Relaxed structures from a DFT study of N on O's site in PbTiO3 (P4mm)

They can include metastable forms and reference structures, such as a clean host or a free molecule. Learned potentials proposed many of the starting structures, and made any amorphous part.

A periodic cell (NO35Pb12Ti12, atomic moments summing to 0.7 μB), relaxed in r2SCAN:
60
Lattice="7.6846 -3.8423 4.4826 3.8423 7.6846 -4.4826 -3.8423 7.6846 4.4826" pbc="T T T"
Pb 3.861 7.689 -4.424
O 3.868 5.785 -2.788
Ti 5.756 5.718 -2.278
O 1.933 1.93 -0.631
O 1.929 5.768 -0.61
O 1.931 9.609 -0.608
O 5.752 5.698 -0.506
Pb 3.828 3.848 0.105
Pb 7.682 3.835 0.097
Pb 0.02 3.853 0.084
Pb 0.003 7.693 0.073
Pb 3.846 7.694 0.097
Pb 7.68 7.684 0.101
Pb 0.012 11.533 0.071
Pb 3.824 11.54 0.1
O 0.003 9.605 1.648
O 5.752 0.009 1.676
O 0.027 1.901 1.697
O 3.818 1.901 1.732
O 7.685 1.918 1.678
O 5.745 3.828 1.699
O 9.62 3.845 1.661
O 1.915 3.88 1.675
O 0.005 5.778 1.653
O 3.839 5.77 1.69
O 7.692 5.751 1.674
O 1.917 7.695 1.669
O 5.766 7.69 1.667
O 3.839 9.608 1.689
O 1.914 11.504 1.662
N 1.919 0.008 1.761
Ti 5.762 1.915 2.147
Ti 9.611 1.93 2.116
Ti 1.918 5.788 2.137
Ti 5.764 5.764 2.117
Ti 9.612 5.763 2.115
Ti 1.915 9.606 2.139
Ti 5.768 9.621 2.113
Ti 1.916 1.985 2.212
O -1.909 5.773 3.849
O 5.793 -1.908 3.897
O 5.779 1.903 3.904
O 1.908 5.784 3.898
O 5.775 5.783 3.878
O 1.908 9.612 3.898
O 5.785 9.619 3.872
O 1.912 1.996 3.983
Pb 3.833 3.865 4.572
Pb -0.044 7.69 4.558
Pb 3.833 7.696 4.563
O 5.777 -0.004 6.149
O 3.847 1.927 6.142
O 5.761 3.856 6.138
O 3.841 5.787 6.145
O 5.781 7.705 6.133
O 1.912 3.871 6.17
O -0.023 5.789 6.212
Ti 5.771 1.928 6.575
Ti 1.925 5.784 6.622
Ti 5.77 5.778 6.579

A periodic cell (NO35Pb12Ti12, charge +2, atomic moments summing to 0.7 μB), relaxed in r2SCAN:
60
Lattice="7.6846 -3.8423 4.4826 3.8423 7.6846 -4.4826 -3.8423 7.6846 4.4826" pbc="T T T"
O 3.863 5.76 -2.741
Ti 5.771 5.658 -2.327
O 5.803 5.701 -0.568
O 1.965 9.625 -0.562
O 1.911 1.936 -0.456
O 1.908 5.822 -0.541
Pb 3.978 3.992 0.038
Pb 11.382 3.814 0.052
Pb 7.692 3.866 0.142
Pb -0.026 7.731 0.11
Pb 3.778 7.667 0.123
Pb -0.024 11.511 0.125
Pb 3.822 11.548 0.096
Pb 7.731 7.649 0.154
Ti 1.911 2.106 1.511
O -0.015 1.994 1.594
O 3.854 1.998 1.575
O 1.946 11.485 1.649
O 5.741 0.013 1.702
O 7.682 1.931 1.736
O 1.904 3.938 1.685
O 5.77 3.888 1.691
O 9.637 3.862 1.715
O -0.028 5.819 1.712
O 3.848 5.794 1.704
O 7.705 5.779 1.737
O 1.904 7.713 1.705
O 5.784 7.717 1.702
O 3.88 9.6 1.688
O -0.02 9.614 1.76
N 1.925 0.048 1.884
Ti 5.734 1.966 2.117
Ti 1.915 5.818 2.148
Ti 9.596 1.947 2.184
Ti 5.774 5.803 2.17
Ti 9.632 5.793 2.165
Ti 1.956 9.597 2.156
Ti 5.772 9.612 2.231
O 1.935 0.807 2.986
O 5.745 -1.931 3.898
O 5.734 1.966 3.885
O 1.907 5.832 3.915
O 5.751 5.772 3.936
O 1.966 9.608 3.916
O -1.918 5.788 3.969
O 5.796 9.627 3.993
Pb 7.521 0.192 4.509
Pb 0.159 7.646 4.5
Pb 3.895 3.899 4.62
Pb 3.859 7.705 4.632
O -0.011 5.76 6.136
O 5.762 0.051 6.209
O 3.821 1.952 6.196
O 1.914 3.832 6.179
O 5.722 3.888 6.205
O 3.851 5.767 6.199
O 5.761 7.684 6.246
Ti 1.917 5.76 6.621
Ti 5.742 1.957 6.689
Ti 5.773 5.797 6.692

A periodic cell (NO68Pb23Ti23, charge -1), relaxed in r2SCAN:
115
Lattice="-11.5269 3.8423 0 0 -11.5269 4.4826 -3.8423 7.6846 8.9651" pbc="T T T"
Pb -11.448 3.843 0.175
O -3.834 -1.932 1.683
O -9.604 -0.02 1.665
O -5.738 -0.011 1.687
O -1.907 -0.002 1.718
O -11.539 1.865 1.715
O -7.667 1.865 1.713
O -3.842 1.921 1.687
N -9.603 3.844 1.737
Ti -9.604 -1.909 2.134
Ti -5.756 -1.924 2.136
Ti -1.915 -1.93 2.149
Ti -5.763 1.914 2.146
Ti -1.92 1.928 2.147
Ti -9.602 1.963 2.185
O -1.935 -5.761 3.903
O -9.607 -5.738 3.88
O -5.751 -5.749 3.902
O -9.606 -1.903 3.894
O -5.75 -1.917 3.894
O -1.922 -1.93 3.909
O -5.758 1.911 3.906
O -1.922 1.925 3.907
O -9.599 1.906 3.965
O -9.603 5.774 3.966
Pb -3.864 -7.681 4.602
Pb -11.52 -3.843 4.607
Pb -7.697 -3.842 4.604
Pb -3.847 -3.836 4.592
Pb -11.523 0.002 4.593
Pb -7.689 0.004 4.588
Pb -3.836 0.003 4.587
Pb -11.506 3.844 4.583
Pb -7.703 3.844 4.585
Pb -3.851 3.842 4.59
Pb -7.762 -7.685 4.657
O -9.606 -3.818 6.148
O -5.776 -7.683 6.203
O -1.944 -7.674 6.175
O -3.848 -5.754 6.169
O -11.542 -5.706 6.197
O -7.669 -5.702 6.195
O -5.744 -3.827 6.173
O -1.93 -3.837 6.17
O -11.534 -1.913 6.176
O -7.678 -1.913 6.172
O -3.838 -1.908 6.167
O -9.606 -0.007 6.17
O -5.755 0.004 6.165
O -11.529 1.916 6.175
O -7.681 1.915 6.176
O -3.841 1.92 6.166
O -13.449 3.842 6.168
O -9.604 3.839 6.178
O -5.756 3.841 6.174
O -11.526 5.764 6.174
O -7.682 5.767 6.179
O -13.45 7.68 6.158
Ti -5.767 -5.753 6.632
Ti -1.925 -5.76 6.62
Ti -9.605 -1.931 6.62
Ti -5.761 -1.913 6.618
Ti -1.919 -1.917 6.622
Ti -9.604 1.914 6.612
Ti -5.763 1.923 6.623
Ti -13.446 5.76 6.619
Ti -9.603 5.765 6.62
Ti -5.762 5.762 6.633
Ti -9.604 -5.805 6.666
O -5.762 -5.753 8.392
O -13.452 -1.918 8.38
O -9.604 -1.935 8.383
O -5.763 -1.917 8.378
O -13.448 1.925 8.382
O -9.605 1.912 8.373
O -5.769 1.912 8.381
O -5.774 5.743 8.387
O -13.448 5.753 8.375
O -9.595 5.755 8.378
O -13.446 9.584 8.359
Pb -11.517 -3.851 9.072
Pb -7.691 -3.848 9.078
Pb -3.852 -3.839 9.074
Pb -11.522 -0.003 9.069
Pb -7.69 -0.009 9.075
Pb -3.849 0.008 9.073
Pb -11.521 3.847 9.07
Pb -7.68 3.833 9.073
Pb -3.832 3.847 9.09
Pb -11.531 7.69 9.086
Pb -7.662 7.681 9.08
O -3.843 -5.763 10.643
O -11.524 -1.921 10.642
O -3.847 -1.915 10.644
O -13.449 0.002 10.642
O -5.771 -0.003 10.649
O -11.526 1.924 10.64
O -13.447 3.847 10.634
O -9.599 3.837 10.646
O -9.606 -3.84 10.66
O -5.765 -3.842 10.656
O -7.687 -1.92 10.657
O -9.607 -0.002 10.651
O -7.692 1.908 10.651
O -3.85 1.914 10.657
O -5.782 3.828 10.656
O -11.518 5.757 10.651
Ti -13.446 -1.925 11.087
Ti -9.607 -1.921 11.119
Ti -5.765 -1.922 11.116
Ti -13.45 1.929 11.091
Ti -9.61 1.919 11.115
Ti -5.771 1.916 11.112
O -9.592 -1.935 12.872
O -5.779 -1.908 12.869

A periodic cell (NO68Pb23Ti23, charge +1, atomic moments summing to 1.4 μB), relaxed in r2SCAN:
115
Lattice="-11.5269 3.8423 0 0 -11.5269 4.4826 -3.8423 7.6846 8.9651" pbc="T T T"
Pb -0.099 -0.002 0.066
O -3.84 -1.918 1.683
O -9.607 -0.065 1.655
O -5.774 -0.001 1.685
O -1.911 -0.003 1.661
O -11.511 1.929 1.689
O -7.699 1.924 1.694
O -3.842 1.918 1.692
N -9.603 3.841 1.75
Ti -9.606 -1.972 2.138
Ti -5.765 -1.929 2.137
Ti -1.919 -1.929 2.133
Ti -9.605 1.779 2.129
Ti -5.765 1.915 2.141
Ti -1.919 1.92 2.138
O -9.605 -5.757 3.919
O -5.795 -5.807 3.907
O -1.918 -5.775 3.902
O -9.605 -1.946 3.896
O -5.771 -1.934 3.895
O -1.923 -1.923 3.889
O -9.61 1.885 3.885
O -5.766 1.923 3.897
O -1.92 1.908 3.895
O -9.606 5.797 3.902
Pb -7.585 -7.687 4.554
Pb -3.822 -7.684 4.596
Pb -11.538 -3.818 4.572
Pb -7.667 -3.819 4.575
Pb -3.842 -3.844 4.598
Pb -11.54 -0.001 4.597
Pb -7.669 -0.003 4.597
Pb -3.847 -0.004 4.591
Pb -11.532 3.841 4.591
Pb -7.673 3.844 4.598
Pb -3.835 3.841 4.599
O -5.776 -7.689 6.151
O -1.909 -7.693 6.171
O -11.509 -5.778 6.181
O -7.699 -5.776 6.184
O -3.847 -5.777 6.173
O -9.606 -3.783 6.154
O -5.77 -3.85 6.175
O -1.929 -3.846 6.166
O -11.526 -1.911 6.176
O -7.681 -1.912 6.174
O -3.845 -1.927 6.168
O -9.603 0.014 6.168
O -5.76 0 6.173
O -11.528 1.919 6.169
O -7.681 1.922 6.169
O -3.844 1.92 6.173
O -13.449 3.836 6.161
O -9.604 3.844 6.157
O -5.764 3.844 6.177
O -11.528 5.76 6.17
O -7.683 5.765 6.175
O -13.449 7.68 6.177
Ti -5.764 -5.763 6.63
Ti -1.919 -5.765 6.624
Ti -9.606 -5.626 6.627
Ti -9.603 -1.875 6.636
Ti -5.762 -1.919 6.63
Ti -1.922 -1.924 6.623
Ti -9.605 1.93 6.625
Ti -5.763 1.918 6.628
Ti -13.45 5.754 6.624
Ti -9.608 5.764 6.62
Ti -5.759 5.767 6.618
O -5.763 -5.773 8.387
O -13.448 -1.923 8.381
O -9.602 -1.901 8.395
O -5.762 -1.924 8.389
O -13.45 1.912 8.381
O -9.602 1.925 8.384
O -5.761 1.922 8.388
O -13.45 5.748 8.382
O -9.609 5.761 8.38
O -5.734 5.797 8.385
O -13.45 9.587 8.398
Pb -3.859 3.807 9.046
Pb -11.514 7.65 9.043
Pb -11.54 -3.833 9.092
Pb -7.682 -3.832 9.088
Pb -3.831 -3.846 9.07
Pb -11.537 0 9.07
Pb -7.679 0.002 9.078
Pb -3.845 -0.016 9.069
Pb -11.525 3.826 9.066
Pb -7.693 3.835 9.076
Pb -7.707 7.68 9.072
O -5.76 -3.844 10.648
O -13.448 3.818 10.65
O -11.524 5.745 10.648
O -3.842 -5.763 10.658
O -9.609 -3.838 10.666
O -11.529 -1.916 10.659
O -7.684 -1.924 10.671
O -3.841 -1.93 10.659
O -13.449 -0.006 10.668
O -9.606 -0.001 10.652
O -5.766 -0.009 10.665
O -11.526 1.913 10.658
O -7.685 1.92 10.662
O -3.846 1.902 10.652
O -9.601 3.833 10.661
O -5.754 3.841 10.651
Ti -13.449 -1.924 11.126
Ti -9.61 -1.918 11.104
Ti -5.757 -1.925 11.104
Ti -13.447 1.905 11.13
Ti -9.61 1.914 11.106
Ti -5.763 1.915 11.108
O -5.731 -1.96 12.87
O -9.639 -1.886 12.87

A periodic cell (NO68Pb23Ti23, charge +3), relaxed in r2SCAN:
115
Lattice="-11.5269 3.8423 0 0 -11.5269 4.4826 -3.8423 7.6846 8.9651" pbc="T T T"
O -9.604 -0.088 1.643
O -1.906 -0.009 1.607
O -3.828 -1.912 1.675
O -5.802 0.018 1.673
O -3.844 1.912 1.674
O -11.466 1.99 1.673
O -7.73 1.984 1.672
N -9.599 3.838 1.909
Ti -9.596 -1.985 2.136
Ti -5.75 -1.917 2.094
Ti -1.91 -1.914 2.112
Ti -5.757 1.925 2.129
Ti -1.898 1.907 2.084
Ti -9.599 1.723 2.166
O -9.594 4.548 2.946
O -1.91 -5.777 3.849
O -1.894 1.892 3.84
O -5.745 -5.799 3.856
O -9.604 -1.926 3.891
O -5.755 -1.934 3.865
O -1.907 -1.903 3.873
O -9.597 1.803 3.919
O -5.772 1.937 3.889
O -9.6 -5.785 3.957
Pb -7.468 -7.778 4.376
Pb -11.683 -3.681 4.446
Pb -7.501 -3.687 4.455
Pb -3.827 -7.684 4.553
Pb -3.803 -3.849 4.577
Pb -11.532 0.007 4.596
Pb -7.668 0.002 4.602
Pb -3.848 -0.014 4.578
Pb -7.589 3.747 4.649
Pb -11.621 3.754 4.647
Pb -3.822 3.818 4.561
Ti -9.6 -5.595 5.88
O -7.695 -5.78 6.048
O -5.766 -7.705 6.086
O -1.909 -7.694 6.113
O -11.502 -5.776 6.056
O -3.841 -5.782 6.146
O -9.596 -3.795 6.126
O -5.762 -3.848 6.127
O -11.533 -1.927 6.143
O -7.706 5.736 6.146
O -13.421 7.664 6.138
O -1.93 -3.855 6.185
O -7.669 -1.921 6.158
O -3.841 -1.936 6.179
O -9.602 0.009 6.183
O -5.739 -0.009 6.197
O -11.537 1.909 6.191
O -7.663 1.908 6.197
O -3.824 1.917 6.165
O -13.457 3.817 6.175
O -9.6 3.842 6.164
O -5.745 3.824 6.174
O -11.502 5.733 6.151
Ti -5.777 -5.777 6.565
Ti -1.929 -5.776 6.62
Ti -9.604 -1.882 6.608
Ti -5.752 -1.928 6.634
Ti -9.602 1.924 6.634
Ti -5.726 1.897 6.65
Ti -13.434 5.742 6.613
Ti -5.775 5.745 6.576
Ti -1.94 -1.951 6.661
Ti -9.607 5.736 6.685
O -5.785 -5.8 8.323
O -5.738 5.8 8.345
O -13.43 -1.972 8.377
O -5.773 -1.972 8.395
O -9.609 -1.923 8.368
O -13.457 1.894 8.418
O -9.607 1.925 8.392
O -5.719 1.92 8.411
O -13.434 5.744 8.367
O -9.616 5.761 8.443
O -13.437 9.601 8.362
Pb -4.041 7.603 8.862
Pb -3.831 -3.876 9.034
Pb -7.643 -3.836 9.045
Pb -11.52 -0.013 9.036
Pb -7.686 -0.006 9.032
Pb -3.833 -0.026 9.046
Pb -3.837 3.788 9.012
Pb -11.523 7.636 9.025
Pb -11.577 -3.832 9.059
Pb -11.521 3.812 9.063
Pb -7.677 3.839 9.062
Pb -7.721 7.702 9.051
O -3.844 -5.774 10.637
O -9.607 -3.901 10.605
O -5.773 -3.87 10.588
O -11.524 -1.951 10.599
O -7.684 -1.969 10.581
O -9.598 -0.024 10.628
O -5.763 -0.019 10.635
O -7.667 1.923 10.61
O -3.832 1.883 10.631
O -9.596 3.833 10.647
O -5.714 3.861 10.624
O -11.522 5.727 10.649
O -3.825 -1.957 10.656
O -13.437 -0.008 10.655
O -11.533 1.898 10.661
O -13.448 3.79 10.66
Ti -9.599 -1.961 11.02
Ti -5.763 -1.93 11.041
Ti -5.754 1.927 11.042
Ti -13.451 -1.933 11.09
Ti -13.442 1.891 11.092
Ti -9.583 1.91 11.058
O -5.771 -1.971 12.806
O -9.634 -1.927 12.793

A periodic cell (NO68Pb23Ti23, atomic moments summing to 0.7 μB), relaxed in r2SCAN:
115
Lattice="-11.5269 3.8423 0 0 -11.5269 4.4826 -3.8423 7.6846 8.9651" pbc="T T T"
Pb -11.494 3.842 0.1
O -3.842 -1.914 1.692
O -9.607 -0.028 1.675
O -5.776 0.005 1.691
O -1.914 -0.001 1.683
O -11.508 1.934 1.724
O -7.705 1.93 1.727
O -3.844 1.918 1.697
N -9.605 3.839 1.766
Ti -9.607 -1.935 2.143
Ti -5.766 -1.92 2.141
Ti -1.92 -1.914 2.148
Ti -5.769 1.926 2.148
Ti -1.922 1.912 2.148
Ti -9.607 1.874 2.215
O -9.603 -5.755 3.872
O -5.781 -5.768 3.906
O -1.922 -5.772 3.909
O -9.605 -1.931 3.902
O -5.766 -1.93 3.899
O -1.925 -1.915 3.905
O -5.763 1.927 3.905
O -1.923 1.905 3.904
O -9.61 1.852 3.984
O -9.611 5.826 3.987
Pb -7.736 -7.687 4.582
Pb -3.85 -7.689 4.599
Pb -3.848 -3.851 4.603
Pb -11.522 -3.838 4.599
Pb -7.691 -3.84 4.596
Pb -11.532 -0.002 4.606
Pb -7.683 -0.002 4.602
Pb -3.846 -0.004 4.599
Pb -11.521 3.841 4.6
Pb -7.69 3.843 4.604
Pb -3.847 3.838 4.597
O -5.772 -7.689 6.171
O -1.912 -7.697 6.176
O -11.51 -5.779 6.207
O -7.705 -5.779 6.212
O -3.846 -5.777 6.178
O -5.774 -3.855 6.179
O -9.605 -3.824 6.163
O -1.929 -3.849 6.181
O -11.527 -1.921 6.183
O -7.684 -1.921 6.175
O -3.847 -1.93 6.173
O -9.605 -0.009 6.19
O -5.76 -0.002 6.181
O -11.533 1.916 6.187
O -7.68 1.918 6.181
O -3.845 1.918 6.175
O -13.453 3.837 6.174
O -9.606 3.842 6.179
O -5.764 3.842 6.18
O -11.531 5.763 6.186
O -7.68 5.766 6.188
O -13.451 7.676 6.167
Ti -5.769 -5.777 6.635
Ti -1.921 -5.772 6.632
Ti -9.604 -1.916 6.639
Ti -5.766 -1.924 6.629
Ti -1.924 -1.925 6.63
Ti -9.604 1.917 6.62
Ti -5.764 1.921 6.632
Ti -13.451 5.757 6.626
Ti -9.606 5.771 6.621
Ti -5.76 5.765 6.634
Ti -9.608 -5.723 6.7
O -5.764 -5.777 8.391
O -13.453 -1.927 8.39
O -9.599 -1.926 8.398
O -5.766 -1.922 8.386
O -13.454 1.919 8.389
O -9.6 1.92 8.381
O -5.759 1.924 8.391
O -13.454 5.762 8.384
O -9.607 5.766 8.383
O -5.745 5.767 8.394
O -13.447 9.594 8.355
Pb -11.523 -3.843 9.083
Pb -7.685 -3.836 9.093
Pb -3.851 -3.843 9.073
Pb -11.521 0.001 9.07
Pb -7.685 0.002 9.085
Pb -3.852 0 9.073
Pb -11.52 3.842 9.065
Pb -7.681 3.845 9.079
Pb -3.837 3.837 9.08
Pb -11.534 7.679 9.074
Pb -7.686 7.687 9.077
O -3.846 -5.764 10.646
O -3.847 -1.919 10.647
O -13.45 -0.001 10.64
O -11.524 1.923 10.641
O -13.448 3.841 10.636
O -9.607 -3.831 10.679
O -5.761 -3.841 10.664
O -11.524 -1.916 10.65
O -7.684 -1.916 10.675
O -9.604 0.004 10.658
O -5.765 0 10.662
O -7.685 1.928 10.663
O -3.846 1.913 10.658
O -9.603 3.843 10.654
O -5.752 3.849 10.663
O -11.527 5.756 10.651
Ti -13.449 -1.925 11.083
Ti -9.609 -1.913 11.121
Ti -5.76 -1.921 11.118
Ti -13.449 1.922 11.082
Ti -9.61 1.923 11.112
Ti -5.764 1.921 11.116
O -9.624 -1.912 12.88
O -5.744 -1.928 12.877

A periodic cell (NO68Pb23Ti23, charge +2, atomic moments summing to 0.7 μB), relaxed in r2SCAN:
115
Lattice="-11.5269 3.8423 0 0 -11.5269 4.4826 -3.8423 7.6846 8.9651" pbc="T T T"
O -1.903 -0.005 1.645
O -3.832 -1.92 1.676
O -9.605 -0.065 1.652
O -5.773 0.004 1.677
O -11.506 1.924 1.676
O -7.7 1.923 1.681
O -3.847 1.918 1.673
N -9.604 3.869 1.884
Ti -9.601 -1.96 2.15
Ti -5.749 -1.917 2.108
Ti -1.916 -1.923 2.125
Ti -5.759 1.915 2.14
Ti -1.91 1.929 2.088
Ti -9.604 1.781 2.163
O -9.601 4.65 2.979
O -1.896 1.925 3.846
O -5.738 -5.786 3.878
O -1.927 -5.768 3.866
O -9.608 -1.904 3.904
O -5.749 -1.922 3.877
O -1.918 -1.917 3.885
O -9.604 1.825 3.915
O -5.761 1.923 3.9
O -9.605 -5.783 3.984
Pb -7.529 -7.762 4.48
Pb -11.676 -3.693 4.479
Pb -7.521 -3.693 4.486
Pb -3.848 -7.676 4.564
Pb -3.809 -3.831 4.581
Pb -11.532 0.014 4.599
Pb -7.674 0.012 4.607
Pb -3.843 -0.002 4.589
Pb -11.598 3.776 4.606
Pb -7.616 3.766 4.61
Pb -3.829 3.828 4.582
O -11.543 -5.715 6.023
O -7.666 -5.72 6.021
Ti -9.606 -5.611 5.954
O -5.778 -7.697 6.129
O -1.937 -7.67 6.121
O -5.751 -3.822 6.137
O -11.503 5.743 6.147
O -7.71 5.742 6.143
O -3.849 -5.764 6.154
O -9.601 -3.779 6.153
O -1.935 -3.843 6.189
O -11.54 -1.914 6.157
O -7.67 -1.906 6.174
O -3.839 -1.919 6.187
O -9.608 0.016 6.182
O -5.738 0.001 6.197
O -11.535 1.914 6.192
O -7.67 1.911 6.204
O -3.825 1.925 6.173
O -13.457 3.831 6.185
O -9.605 3.848 6.158
O -5.745 3.833 6.187
O -13.427 7.676 6.157
Ti -5.775 -5.755 6.574
Ti -1.937 -5.758 6.625
Ti -9.608 -1.877 6.62
Ti -5.749 -1.913 6.644
Ti -9.607 1.933 6.636
Ti -13.434 5.744 6.625
Ti -5.779 5.747 6.592
Ti -1.933 -1.931 6.658
Ti -5.738 1.909 6.652
Ti -9.609 5.74 6.685
O -5.79 -5.77 8.333
O -13.437 -1.956 8.385
O -5.77 -1.959 8.406
O -9.62 -1.905 8.38
O -13.456 1.908 8.417
O -9.617 1.929 8.394
O -5.733 1.915 8.413
O -13.433 5.738 8.378
O -9.612 5.752 8.442
O -5.755 5.794 8.355
O -13.442 9.612 8.392
Pb -7.693 -0.001 9.046
Pb -3.845 3.804 9.044
Pb -3.997 7.614 8.956
Pb -3.836 -3.864 9.058
Pb -11.585 -3.818 9.075
Pb -7.646 -3.827 9.06
Pb -11.529 0.001 9.058
Pb -3.833 -0.017 9.069
Pb -11.53 3.819 9.084
Pb -7.685 3.835 9.07
Pb -11.525 7.652 9.056
Pb -7.71 7.698 9.058
O -9.612 -3.89 10.619
O -5.783 -3.862 10.597
O -7.69 -1.96 10.594
O -11.533 -1.942 10.618
O -9.608 -0.019 10.642
O -5.766 -0.016 10.648
O -7.681 1.911 10.623
O -3.839 1.894 10.649
O -5.75 3.845 10.632
O -3.843 -5.764 10.652
O -3.827 -1.949 10.679
O -13.441 -0.001 10.677
O -11.541 1.906 10.682
O -13.451 3.803 10.684
O -9.6 3.832 10.66
O -11.523 5.738 10.663
Ti -9.607 -1.951 11.047
Ti -13.456 -1.923 11.116
Ti -5.767 -1.928 11.063
Ti -13.446 1.901 11.13
Ti -9.594 1.91 11.084
Ti -5.765 1.926 11.063
O -5.79 -1.958 12.823
O -9.63 -1.927 12.814

A periodic cell (NO35Pb12Ti12, charge +2, net moment 1 μB), relaxed in HSE06:
60
Lattice="7.6846 -3.8423 4.4826 3.8423 7.6846 -4.4826 -3.8423 7.6846 4.4826" pbc="T T T"
O 3.865 5.754 -2.754
Ti 5.769 5.653 -2.331
O 5.803 5.694 -0.609
O 1.91 5.82 -0.578
O 1.967 9.624 -0.603
O 1.911 1.941 -0.465
Pb 11.376 3.814 0.082
Pb 3.984 3.992 0.063
Pb -0.034 7.735 0.146
Pb 3.824 11.551 0.14
Pb 7.692 3.863 0.175
Pb 3.787 7.665 0.159
Pb 7.72 7.652 0.193
Pb -0.024 11.508 0.159
Ti 1.911 2.105 1.504
O -0.011 1.999 1.58
O 3.851 2.005 1.558
O 5.744 0.012 1.688
O 7.683 1.932 1.731
O 1.903 3.927 1.678
O 5.772 3.888 1.68
O 9.638 3.859 1.705
O -0.033 5.819 1.705
O 3.846 5.794 1.697
O 7.705 5.78 1.731
O 1.906 7.708 1.698
O 5.783 7.717 1.711
O 3.878 9.598 1.689
O 1.946 11.479 1.654
O -0.026 9.611 1.765
N 1.927 0.061 1.886
Ti 5.734 1.966 2.113
Ti 1.911 5.812 2.149
Ti 9.599 1.945 2.186
Ti 5.773 5.803 2.18
Ti 9.632 5.793 2.161
Ti -1.91 9.64 2.235
Ti 1.954 9.59 2.161
Ti 5.77 9.612 2.234
O 1.936 0.822 2.958
O 5.726 1.966 3.843
O 5.747 -1.927 3.865
O -1.919 5.788 3.937
O 1.903 5.829 3.878
O 5.755 5.773 3.904
O 1.965 9.604 3.881
O 5.796 9.627 3.962
Pb 7.515 0.195 4.536
Pb 0.166 7.646 4.531
Pb 3.902 3.908 4.671
Pb 3.868 7.703 4.666
O -0.012 5.757 6.131
O 5.756 0.052 6.199
O 3.819 1.954 6.201
O 1.916 3.833 6.182
O 5.727 3.893 6.22
O 3.855 5.772 6.212
O 5.762 7.676 6.251
Ti 1.916 5.761 6.629
Ti 5.741 1.958 6.699

A periodic cell (NO35Pb12Ti12, charge +1, net moment 2 μB), relaxed in HSE06:
60
Lattice="7.6846 -3.8423 4.4826 3.8423 7.6846 -4.4826 -3.8423 7.6846 4.4826" pbc="T T T"
O 3.868 5.764 -2.799
Ti 5.759 5.599 -2.335
O 1.927 1.95 -0.604
O 5.748 5.711 -0.615
O 1.932 5.765 -0.626
O 1.931 9.605 -0.637
Pb 11.412 3.84 0.07
Pb -0.021 3.879 0.1
Pb 3.846 3.866 0.122
Pb -0.029 7.691 0.104
Pb 3.853 7.687 0.115
Pb 7.689 7.69 0.136
Pb -0.024 11.497 0.091
Pb 3.845 11.511 0.117
Pb 7.681 3.836 0.152
O 9.623 3.838 1.64
O 1.917 7.688 1.64
O 5.741 -0.003 1.673
O 0.025 1.916 1.682
O 3.815 1.922 1.703
O 7.684 1.917 1.69
O 5.746 3.837 1.683
O 1.913 3.915 1.685
O 7.691 5.743 1.669
O -0.006 5.784 1.675
O 3.839 5.783 1.691
O 5.782 7.688 1.672
O -0.003 9.585 1.678
O 3.846 9.589 1.694
O 1.918 11.455 1.676
N 1.924 -0.002 1.784
Ti 5.757 1.929 2.143
Ti 9.617 1.913 2.141
Ti 1.917 2.084 2.147
Ti 1.911 5.818 2.142
Ti 5.759 5.77 2.133
Ti 9.613 5.773 2.129
Ti 1.913 9.557 2.142
Ti 5.77 9.61 2.125
O 5.814 -1.977 3.862
O 5.773 1.924 3.862
O 1.909 1.963 3.868
O -1.919 5.737 3.867
O 5.781 5.775 3.855
O 1.87 5.863 3.872
O 1.865 9.519 3.872
O 5.827 9.654 3.852
Pb 3.873 3.852 4.629
Pb 0.114 7.683 4.579
Pb 3.865 7.678 4.628
O 5.766 -0.004 6.147
O 3.846 1.921 6.137
O 1.924 3.849 6.147
O 5.745 3.849 6.174
O -0.022 5.754 6.191
O 3.839 5.782 6.164
O 5.781 7.691 6.158
Ti 5.767 1.926 6.636
Ti 1.925 5.749 6.618
Ti 5.773 5.765 6.648

A periodic cell (NO35Pb12Ti12, charge -1), relaxed in HSE06:
60
Lattice="7.6846 -3.8423 4.4826 3.8423 7.6846 -4.4826 -3.8423 7.6846 4.4826" pbc="T T T"
Pb 3.939 7.683 -4.288
O 3.829 5.705 -2.79
Ti 5.768 5.804 -2.306
O 1.923 1.944 -0.651
O 5.778 5.746 -0.567
O 1.918 5.76 -0.636
O 1.923 9.61 -0.633
Pb 0.017 3.836 0.137
Pb 3.834 3.842 0.138
Pb 7.691 3.846 0.122
Pb 0.008 7.688 0.13
Pb 3.857 7.69 0.114
Pb 7.66 7.685 0.103
Pb 0.014 11.533 0.133
Pb 3.837 11.527 0.138
O 1.916 3.87 1.646
N 1.922 0 1.717
O 5.745 0.004 1.695
O 7.682 1.917 1.665
O -0.012 1.973 1.689
O 3.86 1.98 1.694
O 5.786 3.85 1.677
O 9.62 3.841 1.689
O -0.005 5.77 1.662
O 3.846 5.765 1.672
O 7.693 5.767 1.669
O 1.92 7.687 1.665
O 5.766 7.684 1.663
O -0.007 9.604 1.663
O 3.845 9.598 1.673
O 1.919 11.505 1.652
Ti 5.76 1.929 2.144
Ti 9.606 1.918 2.128
Ti 1.921 5.757 2.133
Ti 5.768 5.763 2.124
Ti 9.61 5.772 2.13
Ti 1.923 9.614 2.137
Ti 5.766 9.607 2.134
Ti 1.923 1.874 2.173
O -1.914 5.746 3.835
O 5.766 5.765 3.845
O 5.761 -1.911 3.869
O 1.93 1.938 3.913
O 5.77 1.936 3.863
O 1.935 5.737 3.852
O 1.943 9.632 3.855
O 5.752 9.584 3.851
Pb 3.817 3.839 4.603
Pb 3.82 7.69 4.604
Pb -0.096 7.683 4.68
O 5.752 0.01 6.145
O 5.757 3.847 6.145
O 3.833 5.764 6.144
O 5.739 7.678 6.137
O 3.842 1.918 6.153
O 1.932 3.837 6.167
O 0.019 5.708 6.176
Ti 5.76 1.918 6.6
Ti 1.918 5.762 6.636
Ti 5.756 5.767 6.598
